Relaxed structures: Zn4TeSe3

Hydrostatic pressure was applied to Zn4TeSe3. The atoms and the lattice relaxed at each pressure.

Zn4TeSe3 (P-43m), relaxed in r2SCAN+D3(BJ) (GPAW):
{"group": "P-43m", "cell": {"a": 5.736}, "sites": [["Se", "3d", 0, 0, 0.5], ["Te", "1b", 0.5, 0.5, 0.5], ["Zn", "4e", 0.2412, 0.2412, 0.2412]]}

Zn4TeSe3 (P-43m), at 2 GPa, relaxed in PBE (VASP):
{"group": "P-43m", "cell": {"a": 5.784}, "sites": [["Se", "3d", 0, 0, 0.5], ["Te", "1b", 0.5, 0.5, 0.5], ["Zn", "4e", 0.2412, 0.2412, 0.2412]]}

Zn4TeSe3 (P-43m), at 2 GPa, relaxed in r2SCAN+D3(BJ) (GPAW):
{"group": "P-43m", "cell": {"a": 5.68}, "sites": [["Se", "3d", 0, 0, 0.5], ["Te", "1b", 0.5, 0.5, 0.5], ["Zn", "4e", 0.241, 0.241, 0.241]]}

Zn4TeSe3 (P-43m), at 4 GPa, relaxed in PBE (VASP):
{"group": "P-43m", "cell": {"a": 5.725}, "sites": [["Se", "3d", 0, 0, 0.5], ["Te", "1b", 0.5, 0.5, 0.5], ["Zn", "4e", 0.241, 0.241, 0.241]]}

Zn4TeSe3 (P-43m), at 4 GPa, relaxed in r2SCAN+D3(BJ) (GPAW):
{"group": "P-43m", "cell": {"a": 5.632}, "sites": [["Se", "3d", 0, 0, 0.5], ["Te", "1b", 0.5, 0.5, 0.5], ["Zn", "4e", 0.2408, 0.2408, 0.2408]]}

Zn4TeSe3 (P-43m), at 8 GPa, relaxed in PBE (VASP):
{"group": "P-43m", "cell": {"a": 5.629}, "sites": [["Se", "3d", 0, 0, 0.5], ["Te", "1b", 0.5, 0.5, 0.5], ["Zn", "4e", 0.2406, 0.2406, 0.2406]]}

Zn4TeSe3 (P-43m), at 8 GPa, relaxed in r2SCAN+D3(BJ) (GPAW):
{"group": "P-43m", "cell": {"a": 5.548}, "sites": [["Se", "3d", 0, 0, 0.5], ["Te", "1b", 0.5, 0.5, 0.5], ["Zn", "4e", 0.2405, 0.2405, 0.2405]]}
